Relaxed structures: Nb4FeSi

In Nb4FeSi, every Fe atom was replaced by V, Co, Ni or W. Each began in the structure of Nb4FeSi, and the atoms and the lattice relaxed within its symmetry.

Nb4FeSi (P4/mcc), relaxed in LDA (GPAW):
{"group": "P4/mcc", "cell": {"a": 6.06, "c": 5.003}, "sites": [["Fe", "2a", 0, 0, 0.25], ["Nb", "8m", 0.1515, 0.3316, 0], ["Si", "2c", 0.5, 0.5, 0.25]]}

Nb4FeSi (P4/mcc), relaxed in PBEsol (SIESTA):
{"group": "P4/mcc", "cell": {"a": 6.132, "c": 5.036}, "sites": [["Fe", "2a", 0, 0, 0.25], ["Nb", "8m", 0.1523, 0.3319, 0], ["Si", "2c", 0.5, 0.5, 0.25]]}

Nb4VSi (P4/mcc), relaxed in PBEsol (SIESTA):
{"group": "P4/mcc", "cell": {"a": 6.237, "c": 5.101}, "sites": [["Nb", "8m", 0.1602, 0.3434, 0], ["Si", "2c", 0.5, 0.5, 0.25], ["V", "2a", 0, 0, 0.25]]}

Nb4CoSi (P4/mcc), relaxed in PBEsol (SIESTA):
{"group": "P4/mcc", "cell": {"a": 6.15, "c": 4.975}, "sites": [["Co", "2a", 0, 0, 0.25], ["Nb", "8m", 0.1522, 0.3335, 0], ["Si", "2c", 0.5, 0.5, 0.25]]}

Nb4NiSi (P4/mcc), relaxed in PBE (VASP):
{"group": "P4/mcc", "cell": {"a": 6.227, "c": 4.972}, "sites": [["Nb", "8m", 0.1556, 0.3373, 0], ["Ni", "2a", 0, 0, 0.25], ["Si", "2c", 0.5, 0.5, 0.25]]}

Nb4WSi (P4/mcc), relaxed in LDA (GPAW):
{"group": "P4/mcc", "cell": {"a": 6.265, "c": 5.094}, "sites": [["Nb", "8m", 0.1657, 0.3526, 0], ["Si", "2c", 0.5, 0.5, 0.25], ["W", "2a", 0, 0, 0.25]]}

Nb4WSi (P4/mcc), relaxed in PBEsol (SIESTA):
{"group": "P4/mcc", "cell": {"a": 6.325, "c": 5.149}, "sites": [["Nb", "8m", 0.1657, 0.3523, 0], ["Si", "2c", 0.5, 0.5, 0.25], ["W", "2a", 0, 0, 0.25]]}

Nb4WSi (P4/mcc), held on the lattice of Nb4FeSi, relaxed in PBE (VASP):
{"group": "P4/mcc", "cell": {"a": 6.164, "c": 5.094}, "sites": [["Nb", "8m", 0.1666, 0.355, 0], ["Si", "2c", 0.5, 0.5, 0.25], ["W", "2a", 0, 0, 0.25]]}

Nb4WSi (P4/mcc), held on the lattice of Nb4FeSi, relaxed in PBEsol (SIESTA):
{"group": "P4/mcc", "cell": {"a": 6.131, "c": 5.036}, "sites": [["Nb", "8m", 0.1656, 0.355, 0], ["Si", "2c", 0.5, 0.5, 0.25], ["W", "2a", 0, 0, 0.25]]}
